Computed properties of Mn6GaAgN2 (Fm-3m)

Mn6GaAgN2 was modelled from Mn3NiN (Pm-3m) by replacing Ni by Ga, then replacing 50% of the Ga by Zn in an ordered pattern, then replacing Zn by Ag.

Structure relaxed by LDA in the program VASP. Also run on that structure: r2SCAN (VASP). Relaxed separately: the machine-learned potential PET-OMat-S.

Computing times, on virtual CPUs of a shared server
Method | k-points | One run
LDA (VASP) | 8×8×8 | 5.3 min on 2 CPUs
r2SCAN (VASP) | 8×8×8 | 12 min on 4 CPUs
PET-OMat-S | n/a | under 1 s on 1 CPU
One run is the wall time to compute the 10-atom cell from scratch, at fixed geometry with those k-points, plus any analysis of its bands, orbitals and charges, which differs between methods.

The density of states is a broadened average over interpolated bands, and can be 20% or more from the value at the Fermi level itself. The formation energy's elemental references include antiferromagnetic fcc Mn. Bulk Mn6GaAgN2 was computed with parallel spins. At its relaxed geometry under LDA, one antiparallel start ends within 15 meV per magnetic atom, so the true order is left open.

data_Mn6GaAgN2
_symmetry_space_group_name_H-M 'Fm-3m'
_symmetry_Int_Tables_number 225
_cell_length_a 7.429
_cell_length_b 7.429
_cell_length_c 7.429
_cell_angle_alpha 90
_cell_angle_beta 90
_cell_angle_gamma 90
loop_
_atom_site_label
_atom_site_fract_x
_atom_site_fract_y
_atom_site_fract_z
N1 0.25 0.25 0.25
Mn1 0 0.25 0.25
Ag1 0 0 0
Ga1 0 0 0.5

At 0 K, PET-OMat-S finds no imaginary vibration in a supercell of 80 atoms.

Property | Method and value
Formation energy (eV/atom) | LDA gives −0.312, PET-OMat-S gives −0.222
Spin moment per atom (μB) | LDA gives 0.39, r2SCAN gives 1.82
Volume per atom (Å³) | LDA gives 10.25, PET-OMat-S gives 12.15
Bulk modulus (GPa) | PET-OMat-S gives 75
Density of states at E_F (states/eV per atom) | LDA gives 1.24, r2SCAN gives 0.59

It has no band gap in LDA, and the states at the Fermi level are mainly Mn d. In Quantum ESPRESSO, LDA converged to another spin state.